Magnetic moments of Pr3Ni3Pb4 (I-43d)

The starting structure is that of Er3Cu3Sb4 (I-43d), with Er replaced by Pr, Cu replaced by Ni, and Sb replaced by Pb.

Method
VASP relaxed the atoms and the lattice in PBE, with PBE PAW potentials (Ni_pv, Pr_3, Pb_d), a 520 eV cutoff, Gaussian smearing of 0.1 eV and 4×4×4 k-points along the computed cell's own vectors. The spins are collinear and spin–orbit coupling is left out, so no moment has an orbital part. An atom's moment is the part within a sphere round it, so the atoms' moments needn't add up to the cell's.

Computing times, on virtual CPUs of a shared Intel Xeon server
Method | k-points | Work | Runs | Total CPU time
PBE (VASP) | 4×4×4 | 1 cell of 20 atoms, relaxed | 4 | 5.2 h
A total includes any relaxation, mostly from another method's geometry, and further runs for band edges, spin states, other properties or references, whose cells and meshes can differ.

The 4f electrons of Pr are frozen in the core, as in Pr³⁺, so no computed moment includes theirs. By Hund's rules the free ion has 3.2 μB, from spin and orbit together, and a crystal's field can lower that. The PBE formation energy is against the pure elements, each relaxed by the same method, and has no fitted corrections. In a test on known compounds, such values lay typically 0.05 eV per atom from measured enthalpies, and over 0.18 in one case of ten. It doesn't show whether the crystal is stable against other compounds.

Structure
The crystal is cubic, I-43d (No. 220), with a = 9.896 Å. These and the sites are of the conventional cell, and the computed one has 20 atoms.

Element | Site | Position | Spin moment in PBE, without the 4f electrons of Pr (μB)
Ni | 12a | 0, 1/4, 0.3750 | 0.00
Pr | 12b | 0, 1/4, 0.8750 | 0.00
Pb | 16c | 0.1733, 0.1733, 0.1733 | 0.00

Results
Net spin moment of the 20-atom cell, without the 4f electrons of Pr: PBE gives 0.00 μB
Formation energy: PBE gives −0.360 eV/atom
Volume: PBE gives 24.23 Å³ per atom

In PBE the state given has no atom with a moment of 0.1 μB or more, and no gap or one of under 0.1 eV. Its spins started with sizes of 1.5 μB on Ni. The crystal was first relaxed from a start with parallel spins, and two other patterns of signs were then tried at that geometry. Both ended with much the same moments as the first. An order that wasn't tried may lie lower. The relaxation kept the symmetry of the atoms and their starting spins. Any distortions of under 0.02 Å were then averaged out.